Relaxed structures: Pb6HgZnSe8

Biaxial strain was applied to Pb6HgZnSe8 in the (001) plane. Positive strain is tensile. Indices refer to the conventional cell of the ordered crystal (P2/m). The atoms and the rest of the lattice relaxed, so that the only stress is the imposed one.

Pb6HgZnSe8 (P2/m), -2.4% biaxial strain in the (001) plane, relaxed in PBE (VASP):
{"group": "P2/m", "cell": {"a": 7.429, "b": 4.322, "c": 14.666, "beta": 104.43}, "sites": [["Hg", "1a", 0, 0, 0], ["Pb", "1c", 0, 0, 0.5], ["Pb", "1h", 0.5, 0.5, 0.5], ["Pb", "2m", 0.4858, 0, 0.7577], ["Pb", "2n", 0.0098, 0.5, 0.24], ["Se", "2m", 0.2133, 0, 0.887], ["Se", "2m", 0.266, 0, 0.3707], ["Se", "2n", 0.2295, 0.5, 0.6281], ["Se", "2n", 0.3155, 0.5, 0.1131], ["Zn", "1e", 0.5, 0.5, 0]]}

Pb6HgZnSe8 (P2/m), -1.2% biaxial strain in the (001) plane, relaxed in PBE (VASP):
{"group": "P2/m", "cell": {"a": 7.52, "b": 4.375, "c": 14.544, "beta": 104.17}, "sites": [["Hg", "1a", 0, 0, 0], ["Pb", "1c", 0, 0, 0.5], ["Pb", "1h", 0.5, 0.5, 0.5], ["Pb", "2m", 0.4832, 0, 0.7571], ["Pb", "2n", 0.0131, 0.5, 0.2415], ["Se", "2m", 0.2042, 0, 0.8838], ["Se", "2m", 0.2692, 0, 0.3715], ["Se", "2n", 0.2273, 0.5, 0.6275], ["Se", "2n", 0.3219, 0.5, 0.1145], ["Zn", "1e", 0.5, 0.5, 0]]}

Pb6HgZnSe8 (P2/m), +1.2% biaxial strain in the (001) plane, relaxed in PBE (VASP):
{"group": "P2/m", "cell": {"a": 7.703, "b": 4.482, "c": 14.31, "beta": 103.81}, "sites": [["Hg", "1a", 0, 0, 0], ["Pb", "1c", 0, 0, 0.5], ["Pb", "1h", 0.5, 0.5, 0.5], ["Pb", "2m", 0.4788, 0, 0.756], ["Pb", "2n", 0.0188, 0.5, 0.2445], ["Se", "2m", 0.1883, 0, 0.8777], ["Se", "2m", 0.2747, 0, 0.3729], ["Se", "2n", 0.2232, 0.5, 0.6262], ["Se", "2n", 0.3328, 0.5, 0.1175], ["Zn", "1e", 0.5, 0.5, 0]]}

Pb6HgZnSe8 (P2/m), +2.4% biaxial strain in the (001) plane, relaxed in PBE (VASP):
{"group": "P2/m", "cell": {"a": 7.794, "b": 4.535, "c": 14.198, "beta": 103.67}, "sites": [["Hg", "1a", 0, 0, 0], ["Pb", "1c", 0, 0, 0.5], ["Pb", "1h", 0.5, 0.5, 0.5], ["Pb", "2m", 0.4772, 0, 0.7554], ["Pb", "2n", 0.021, 0.5, 0.246], ["Se", "2m", 0.1813, 0, 0.8748], ["Se", "2m", 0.2773, 0, 0.3736], ["Se", "2n", 0.2213, 0.5, 0.6255], ["Se", "2n", 0.3377, 0.5, 0.1191], ["Zn", "1e", 0.5, 0.5, 0]]}

Pb6HgZnSe8 (P2/m), +2.4% biaxial strain in the (001) plane, other dimensions held, relaxed in PBE (VASP):
{"group": "P2/m", "cell": {"a": 7.794, "b": 4.535, "c": 14.446, "beta": 104.29}, "sites": [["Hg", "1a", 0, 0, 0], ["Pb", "1c", 0, 0, 0.5], ["Pb", "1h", 0.5, 0.5, 0.5], ["Pb", "2m", 0.4781, 0, 0.7557], ["Pb", "2n", 0.0196, 0.5, 0.2467], ["Se", "2m", 0.1797, 0, 0.876], ["Se", "2m", 0.2778, 0, 0.3733], ["Se", "2n", 0.2213, 0.5, 0.6259], ["Se", "2n", 0.3394, 0.5, 0.1178], ["Zn", "1e", 0.5, 0.5, 0]]}
